Relaxed structures: Al4P3As

One point defect at a time was put into Al4P3As: P vacancy (site 2 of 6); Al interstitial; As interstitial. The perfect cell has 48 atoms. Its lattice was held, and the atoms relaxed.

A neutral P vacancy (site 2 of 6) in Al4P3As (R3m), 48-atom cell, spin-polarized, relaxed in PBEsol (VASP):
47
Lattice="5.8578 -3.382 0 5.8578 3.382 0 -1.9526 1.1273 25.5077" pbc="T T T"
Al 0.003 0.013 0.125
Al 3.895 -0.009 0.125
Al 7.822 -0.007 0.132
P 5.857 -1.093 0.924
P 3.941 2.234 0.919
P 7.781 2.238 0.924
Al 5.834 -1.003 3.316
Al 4.024 2.186 3.307
Al 7.69 2.213 3.316
P 1.953 1.145 3.938
P 9.748 1.118 3.938
Al 5.862 1.125 5.897
Al 1.955 1.127 6.285
Al 9.764 1.125 6.285
P 3.964 0.032 6.951
P 7.756 0.031 6.955
P 5.86 3.315 6.951
Al 3.941 0.021 9.337
Al 7.774 0.021 9.341
Al 5.858 3.341 9.337
As 5.857 -1.155 10.242
As 1.976 -1.113 10.242
As 3.882 2.268 10.242
Al 1.959 -1.124 12.715
Al 5.858 -1.135 12.715
Al 3.9 2.258 12.716
P 3.906 -2.255 13.513
P 1.953 1.127 13.513
P 5.859 1.127 13.494
Al 3.906 -2.254 15.898
Al 1.953 1.127 15.898
Al 5.859 1.127 15.885
As 3.908 0.002 16.797
As 7.81 0 16.797
As 5.857 3.379 16.797
Al 3.907 0.003 19.27
Al 7.813 -0.001 19.27
Al 5.856 3.379 19.27
P 1.954 -1.128 20.057
P 5.859 -1.128 20.057
P 3.906 2.254 20.073
Al 1.953 -1.128 22.443
Al 5.858 -1.127 22.443
Al 3.906 2.254 22.467
P 3.906 -2.245 23.244
P 1.944 1.122 23.244
P 5.867 1.122 23.249

A neutral Al interstitial in Al4P3As (R3m), 48-atom cell, spin-polarized, relaxed in PBEsol (VASP):
49
Lattice="5.8578 -3.382 0 5.8578 3.382 0 -1.9526 1.1273 25.5077" pbc="T T T"
P 7.784 2.269 0.737
P 5.831 -1.113 0.756
P 3.879 2.269 0.756
Al 5.833 -1.113 3.111
Al 3.88 2.268 3.111
Al 7.786 2.268 3.088
P 9.73 1.145 3.849
P 1.927 1.131 3.85
P 5.841 1.146 3.85
Al 1.925 1.132 6.184
Al 5.84 1.147 6.184
Al 9.727 1.147 6.183
P 3.905 0.031 7.063
P 7.783 -0.017 7.063
P 5.802 3.413 7.063
Al 7.78 2.271 7.916
Al 3.916 0.046 9.49
Al 7.775 -0.034 9.49
Al 5.779 3.427 9.491
As 5.822 -1.108 10.396
As 3.87 2.275 10.396
As 7.776 2.274 10.463
Al 5.819 -1.106 12.858
Al 3.867 2.276 12.858
Al 7.77 2.277 12.976
P 5.804 1.14 13.619
P 9.739 1.141 13.617
P 1.914 1.167 13.619
Al 5.813 1.143 15.981
Al 9.734 1.143 15.98
Al 1.916 1.157 15.981
As 3.862 0.017 16.842
As 7.774 0.027 16.842
As 5.827 3.399 16.841
Al 3.871 0.016 19.284
Al 7.778 0.021 19.284
Al 5.827 3.399 19.283
P 5.825 -1.11 20.03
P 3.873 2.273 20.03
P 7.777 2.273 20.037
Al 5.828 -1.112 22.391
Al 3.876 2.271 22.391
Al 7.78 2.271 22.395
P 1.924 1.145 23.145
P 5.828 1.142 23.145
P 9.733 1.144 23.145
Al 1.929 1.143 25.503
Al 5.831 1.139 25.503
Al 9.735 1.143 25.503

A neutral As interstitial in Al4P3As (R3m), 48-atom cell, spin-polarized, relaxed in PBEsol (VASP):
49
Lattice="5.8578 -3.382 0 5.8578 3.382 0 -1.9526 1.1273 25.5077" pbc="T T T"
P 2.016 -1.082 0.711
P 5.929 -1.096 0.709
P 3.998 2.308 0.683
Al 4.054 2.34 3.021
Al 2.042 -1.055 3.057
Al 5.966 -1.087 3.056
P 2.125 1.227 3.737
P 3.983 -2.175 3.801
P 5.966 1.154 3.802
Al 2.17 1.253 6.079
Al 3.938 -2.117 6.159
Al 5.994 1.086 6.161
P 0.117 0.067 6.345
P 4.033 0.069 7.055
P 7.935 0.076 7.054
As 0.943 0.55 8.406
Al 7.52 -0.228 9.421
Al 3.563 -0.138 9.422
Al 5.575 3.217 10.278
As 3.537 2.042 10.493
As 5.528 -1.106 10.592
As 7.664 1.957 10.591
Al 3.737 2.158 12.944
Al 5.728 -1.134 13.01
Al 7.74 2.145 13.009
P 1.805 1.042 13.694
P 9.685 1.025 13.722
P 5.73 1.112 13.723
Al 1.869 1.08 16.042
Al 5.775 1.106 16.065
Al 9.703 1.068 16.063
As 3.83 -0.045 16.885
As 7.735 -0.041 16.883
As 5.795 3.347 16.933
Al 3.884 -0.012 19.314
Al 7.792 -0.011 19.312
Al 5.841 3.374 19.349
P 5.845 -1.127 20.053
P 3.887 2.243 20.052
P 7.799 2.243 20.056
Al 1.978 -1.113 22.402
Al 5.889 -1.105 22.397
Al 3.928 2.264 22.398
P 3.941 -2.237 23.112
P 1.98 1.143 23.141
P 5.886 1.147 23.142
Al 3.984 -2.21 25.45
Al 2.021 1.166 25.489
Al 5.926 1.168 25.49
